Relaxed structures: InGa4P5

Films of InGa4P5 with (010) faces were cut to different thicknesses. Each has the bulk's composition, and bare surfaces. Indices refer to the conventional cell of the ordered crystal (Cm). On the cubic axes of the simpler crystal in which Ga and In aren't told apart, (010) is of the type {110}. The in-plane lattice was held at the bulk's, and all atoms relaxed.

The (010) surface of InGa4P5 (Cm), 3.9 Å film, relaxed in r2SCAN (VASP):
20
Lattice="11.7648 0 0 -2.6352 9.23 0 0 0 14.9498" pbc="T T F"
P 10.217 0.603 6.229
P 5.001 2.228 6.192
P 6.463 6.176 6.217
P -0.182 4.216 6.438
P 1.003 7.89 6.464
In 4.785 4.547 7.121
Ga 6.079 8.29 7.088
Ga 3.462 0.85 7.233
Ga 9.971 2.709 7.165
Ga -0.493 6.333 7.335
Ga 6.707 1.718 7.615
Ga 8.027 5.465 7.717
Ga 2.771 7.324 7.784
In -2.415 9.162 7.829
Ga 1.514 3.675 7.862
P 8.203 3.275 8.486
P 4.383 8.831 8.512
P 1.898 1.561 8.733
P 3.017 5.219 8.721
P 9.566 6.843 8.758

The (010) surface of InGa4P5 (Cm), 3.9 Å film, relaxed in PBEsol (VASP):
20
Lattice="11.7293 0.0001 0 -2.6271 9.2025 0 0 0 14.9498" pbc="T T F"
P 10.183 0.602 6.213
P 4.984 2.224 6.185
P 6.436 6.157 6.2
P -0.182 4.203 6.417
P 1 7.87 6.443
In 4.774 4.533 7.138
Ga 6.06 8.264 7.097
Ga 3.456 0.846 7.249
Ga 9.941 2.7 7.174
Ga -0.485 6.313 7.337
Ga 6.693 1.712 7.612
Ga 8.007 5.447 7.7
Ga 2.763 7.301 7.776
In -2.405 9.135 7.812
Ga 1.509 3.663 7.853
P 8.179 3.268 8.507
P 4.369 8.804 8.533
P 3.005 5.203 8.737
P 1.885 1.555 8.75
P 9.535 6.825 8.764

The (010) surface of InGa4P5 (Cm), 5.8 Å film, relaxed in r2SCAN (VASP):
30
Lattice="11.7648 0 0 -2.6352 9.23 0 0 0 16.8996" pbc="T T F"
P 10.31 0.567 6.195
P 5.298 2.132 6.293
P -0.041 4.124 6.338
P 6.665 6.124 6.303
P 1.267 7.818 6.337
In 4.764 4.545 6.728
Ga 6.041 8.293 6.836
Ga 3.489 0.809 6.855
Ga 9.917 2.749 6.855
Ga -0.452 6.347 6.868
In 11.541 0.104 8.45
P 1.892 1.522 8.45
Ga 6.346 1.849 8.45
P 8.26 3.305 8.45
Ga 1.073 3.78 8.45
P 2.989 5.178 8.45
Ga 7.64 5.627 8.45
P 9.657 6.89 8.45
Ga 2.381 7.463 8.45
P 4.388 8.792 8.45
Ga 3.489 0.809 10.044
Ga 9.917 2.749 10.045
Ga -0.452 6.347 10.032
Ga 6.041 8.293 10.063
In 4.764 4.545 10.172
P 5.298 2.132 10.607
P -0.041 4.124 10.561
P 6.665 6.124 10.597
P 1.267 7.818 10.563
P 10.31 0.567 10.705

The (010) surface of InGa4P5 (Cm), 5.8 Å film, relaxed in PBEsol (VASP):
30
Lattice="11.7293 0.0001 0 -2.6271 9.2025 0 0 0 16.8996" pbc="T T F"
P 10.289 0.56 6.188
P 5.289 2.122 6.287
P -0.03 4.106 6.33
P 6.657 6.104 6.297
P 1.273 7.794 6.327
In 4.759 4.529 6.749
Ga 3.477 0.808 6.872
Ga 9.891 2.738 6.871
Ga -0.445 6.327 6.88
Ga 6.025 8.267 6.854
In 11.486 0.108 8.45
P 1.872 1.521 8.45
Ga 6.311 1.851 8.45
P 8.227 3.297 8.45
Ga 1.055 3.777 8.45
P 2.974 5.168 8.45
Ga 7.603 5.614 8.45
P 9.62 6.873 8.45
Ga 2.354 7.45 8.45
P 4.363 8.769 8.45
Ga 3.477 0.808 10.028
Ga 9.891 2.738 10.029
Ga -0.445 6.327 10.02
Ga 6.025 8.267 10.046
In 4.759 4.529 10.15
P 5.289 2.122 10.613
P -0.03 4.106 10.569
P 6.657 6.104 10.603
P 1.273 7.794 10.573
P 10.289 0.56 10.712

The (010) surface of InGa4P5 (Cm), 7.8 Å film, relaxed in r2SCAN (VASP):
40
Lattice="11.7648 0 0 -2.6352 9.23 0 0 0 18.8493" pbc="T T F"
P 10.284 0.565 6.15
P 5.316 2.131 6.276
P -0.031 4.119 6.331
P 6.677 6.12 6.3
P 1.257 7.824 6.343
In 4.818 4.526 6.841
Ga 9.968 2.726 6.934
Ga 6.078 8.274 6.922
Ga 3.546 0.806 6.955
Ga -0.405 6.319 6.973
In 11.636 0.057 8.257
Ga 6.445 1.832 8.336
Ga 1.156 3.747 8.345
Ga 7.733 5.586 8.348
Ga 2.444 7.455 8.356
P 1.942 1.507 8.484
P 8.335 3.282 8.494
P 3.027 5.176 8.47
P 9.718 6.86 8.515
P 4.434 8.772 8.497
P 5.153 2.245 10.335
P 10.227 0.56 10.38
P -0.131 4.157 10.352
P 6.507 6.122 10.365
P 1.135 7.897 10.355
Ga 3.168 0.971 10.501
Ga 9.644 2.84 10.493
Ga -0.755 6.447 10.513
Ga 5.721 8.362 10.504
In 4.436 4.672 10.593
Ga 6.795 1.704 11.877
Ga 1.514 3.659 11.928
Ga 8.11 5.421 11.894
Ga 2.768 7.341 11.915
In -2.382 9.141 12.008
P 2.113 1.505 12.549
P 8.457 3.209 12.506
P 4.534 8.734 12.518
P -1.884 6.747 12.573
P 3.084 5.181 12.699

The (010) surface of InGa4P5 (Cm), 7.8 Å film, relaxed in PBEsol (VASP):
40
Lattice="11.7293 0.0001 0 -2.6271 9.2025 0 0 0 18.8493" pbc="T T F"
P 10.258 0.56 6.151
P 5.31 2.122 6.269
P -0.029 4.105 6.318
P 6.666 6.102 6.297
P 1.261 7.799 6.33
In 4.819 4.507 6.871
Ga 3.54 0.802 6.971
Ga 9.941 2.717 6.956
Ga -0.398 6.3 6.991
Ga 6.066 8.248 6.953
In 11.592 0.059 8.264
Ga 6.421 1.827 8.338
Ga 1.143 3.737 8.338
Ga 7.703 5.572 8.352
Ga 2.427 7.438 8.354
P 1.931 1.504 8.489
P 8.304 3.274 8.506
P 3.013 5.162 8.472
P 9.684 6.843 8.524
P 4.413 8.746 8.512
P 5.133 2.241 10.326
P -0.138 4.145 10.337
P 1.125 7.875 10.343
P 10.191 0.561 10.377
P 6.482 6.105 10.36
Ga 3.152 0.97 10.497
Ga 9.605 2.837 10.495
Ga -0.758 6.428 10.511
Ga 5.694 8.338 10.511
In 4.414 4.66 10.585
Ga 6.781 1.699 11.858
Ga 1.515 3.647 11.896
Ga 8.091 5.403 11.878
Ga 2.763 7.318 11.893
In -2.359 9.109 11.978
P 8.439 3.198 12.519
P 4.522 8.706 12.531
P 2.115 1.5 12.552
P -1.868 6.723 12.58
P 3.079 5.162 12.698
